Relaxed structures: In3GaN4

One point defect at a time was put into In3GaN4: Ga interstitial; H interstitial. The perfect cell has 32 atoms. Its lattice was held, and the atoms relaxed.

In3GaN4 (I-42m), relaxed in r2SCAN+D3(BJ):
{"group": "I-42m", "cell": {"a": 4.863, "c": 9.677}, "sites": [["Ga", "2b", 0, 0, 0.5], ["In", "2a", 0, 0, 0], ["In", "4d", 0, 0.5, 0.25], ["N", "8i", 0.2319, 0.2319, 0.6173]]}

A neutral Ga interstitial in In3GaN4 (I-42m), 32-atom cell, relaxed in r2SCAN:
33
Lattice="4.8773 4.8773 0 -4.8773 4.8773 0 0 -4.8773 9.7073" pbc="T T T"
Ga 2.392 2.55 0.048
In 0.097 4.892 0.051
In 4.664 4.976 0.109
Ga 2.418 7.253 0.113
N 1.211 1.412 1.091
N -1.255 3.561 1.097
N 3.449 3.634 1.246
N 1.332 6.146 1.257
In -2.48 4.91 2.173
In -0.014 7.372 2.388
In 0.024 2.53 2.483
In 2.44 4.932 2.557
N -3.719 3.882 3.528
N -1.196 5.956 3.487
N -1.128 1.242 3.769
N 1.203 3.824 3.945
Ga 0.078 0.047 4.732
In -2.438 2.681 4.736
In 2.429 2.175 4.759
Ga -0.206 4.962 4.753
N -1.05 -1.234 5.598
N -3.871 1.369 5.612
Ga 2.183 4.689 5.675
N 1.067 1.127 6.02
N -1.152 3.836 6.012
In -0.034 -2.379 7.173
In 2.398 0.039 7.303
In -0.013 2.504 7.321
In -2.546 -0.051 8.062
N 1.279 -1.301 8.517
N 3.518 1.398 8.517
N -1.237 1.42 8.775
N 1.046 3.447 8.988

A neutral Ga interstitial in In3GaN4 (I-42m), 32-atom cell, relaxed in PBEsol:
33
Lattice="4.8672 4.8672 0 -4.8672 4.8672 0 0 -4.8672 9.6942" pbc="T T T"
Ga 2.388 2.549 0.05
In 0.094 4.886 0.051
In 4.666 4.964 0.103
Ga 2.418 7.241 0.108
N 1.207 1.411 1.094
N -1.246 3.553 1.099
N 3.45 3.632 1.244
N 1.327 6.137 1.254
In -2.477 4.897 2.167
In -0.015 7.357 2.384
In 0.017 2.517 2.487
In 2.432 4.922 2.548
N -3.712 3.87 3.521
N -1.197 5.945 3.474
N -1.138 1.233 3.778
N 1.201 3.816 3.938
Ga 0.081 0.041 4.732
In -2.444 2.675 4.738
Ga -0.216 4.948 4.749
In 2.423 2.165 4.753
N -1.045 -1.247 5.602
N -3.879 1.368 5.62
Ga 2.187 4.689 5.638
N 1.067 1.123 6.015
N -1.156 3.822 6.007
In -0.037 -2.376 7.181
In 2.393 0.038 7.297
In -0.009 2.501 7.305
In -2.53 -0.038 8.029
N 1.274 -1.294 8.51
N 3.513 1.388 8.51
N -1.226 1.428 8.762
N 1.055 3.446 8.956

A neutral Ga interstitial in In3GaN4 (I-42m), 32-atom cell, relaxed in r2SCAN+D3(BJ):
33
Lattice="4.8628 4.8628 0 -4.8628 4.8628 0 0 -4.8628 9.6773" pbc="T T T"
Ga 2.385 2.543 0.046
In 0.1 4.879 0.048
In 4.645 4.965 0.109
Ga 2.412 7.231 0.114
N 1.205 1.41 1.085
N -1.248 3.55 1.091
N 3.436 3.623 1.243
N 1.33 6.126 1.255
In -2.473 4.895 2.16
In -0.012 7.353 2.378
In 0.026 2.526 2.477
In 2.433 4.917 2.555
N -3.707 3.872 3.515
N -1.19 5.937 3.47
N -1.123 1.242 3.758
N 1.2 3.81 3.936
Ga 0.078 0.048 4.718
In 2.422 2.163 4.742
In -2.43 2.674 4.723
Ga -0.206 4.947 4.738
N -1.047 -1.234 5.578
N -3.859 1.365 5.597
Ga 2.172 4.667 5.661
N 1.063 1.124 6.003
N -1.148 3.826 5.995
In -0.034 -2.371 7.15
In 2.391 0.039 7.281
In -0.011 2.499 7.298
In -2.539 -0.056 8.041
N 1.274 -1.298 8.489
N 3.506 1.398 8.488
N -1.233 1.416 8.745
N 1.037 3.435 8.968

A neutral H interstitial in In3GaN4 (I-42m), 32-atom cell, relaxed in r2SCAN:
33
Lattice="4.8773 4.8773 0 -4.8773 4.8773 0 0 -4.8773 9.7073" pbc="T T T"
Ga -2.453 2.444 0.037
Ga 2.419 2.461 0.034
In 0.007 4.891 0.043
In 4.838 4.887 0.029
N 1.267 1.334 1.14
N -1.329 3.59 1.156
N 3.535 3.591 1.172
N 1.298 6.202 1.171
In -0.031 2.445 2.437
In -2.479 4.913 2.404
In -0.029 7.335 2.438
In 2.411 4.894 2.456
N -3.81 3.813 3.708
N 1.087 3.761 3.734
N -1.185 6.038 3.717
N -1.191 1.176 3.759
In -2.436 2.608 4.807
Ga -0.12 4.857 4.805
Ga -0.042 0.046 4.88
In 2.392 2.451 4.879
H -2.95 0.482 5.35
N -3.643 1.028 5.887
N -1.147 -1.131 6.021
N 1.087 1.157 6.017
N -1.161 3.797 6.036
In -0.005 -2.407 7.321
In 2.398 0.048 7.309
In -0.035 2.461 7.302
In -2.392 -0.051 7.452
N 1.305 -1.299 8.579
N -1.307 1.338 8.624
N 3.569 1.329 8.573
N 1.265 3.558 8.622

A neutral H interstitial in In3GaN4 (I-42m), 32-atom cell, relaxed in PBEsol:
33
Lattice="4.8672 4.8672 0 -4.8672 4.8672 0 0 -4.8672 9.6942" pbc="T T T"
Ga -2.447 2.44 0.037
Ga 2.414 2.456 0.035
In 0.005 4.88 0.042
In 4.829 4.878 0.031
N 1.262 1.331 1.142
N -1.326 3.584 1.157
N 3.528 3.587 1.172
N 1.292 6.188 1.17
In -0.032 2.441 2.436
In -2.475 4.904 2.402
In -0.029 7.32 2.435
In 2.405 4.885 2.454
N -3.803 3.805 3.702
N 1.085 3.754 3.729
N -1.186 6.03 3.712
N -1.192 1.176 3.755
In -2.435 2.605 4.804
Ga -0.123 4.849 4.801
Ga -0.044 0.047 4.874
In 2.386 2.447 4.873
H -2.928 0.461 5.317
N -3.624 1.018 5.874
N -1.146 -1.13 6.014
N 1.086 1.157 6.01
N -1.161 3.788 6.032
In -0.003 -2.403 7.308
In 2.392 0.049 7.3
In -0.035 2.457 7.294
In -2.389 -0.049 7.442
N 1.302 -1.295 8.566
N -1.302 1.335 8.613
N 3.564 1.325 8.561
N 1.26 3.552 8.611

A neutral H interstitial in In3GaN4 (I-42m), 32-atom cell, relaxed in r2SCAN+D3(BJ):
33
Lattice="4.8628 4.8628 0 -4.8628 4.8628 0 0 -4.8628 9.6773" pbc="T T T"
Ga -2.444 2.436 0.036
Ga 2.412 2.454 0.034
In 0.007 4.875 0.042
In 4.824 4.873 0.029
N 1.263 1.331 1.137
N -1.325 3.579 1.152
N 3.524 3.581 1.168
N 1.294 6.183 1.167
In -0.031 2.437 2.431
In -2.472 4.899 2.396
In 2.404 4.879 2.449
In -0.028 7.313 2.429
N -1.189 1.173 3.749
N -3.801 3.803 3.696
N 1.083 3.751 3.723
N -1.182 6.021 3.706
In -2.43 2.603 4.793
Ga -0.12 4.843 4.791
Ga -0.044 0.046 4.865
In 2.385 2.444 4.864
H -2.939 0.481 5.33
N -3.632 1.025 5.87
N -1.143 -1.128 6.003
N 1.083 1.153 5.998
N -1.157 3.787 6.019
In -0.001 -2.404 7.292
In 2.39 0.049 7.287
In -0.035 2.454 7.28
In -2.384 -0.052 7.429
N 3.56 1.326 8.546
N 1.301 -1.297 8.551
N -1.302 1.334 8.598
N 1.26 3.547 8.596
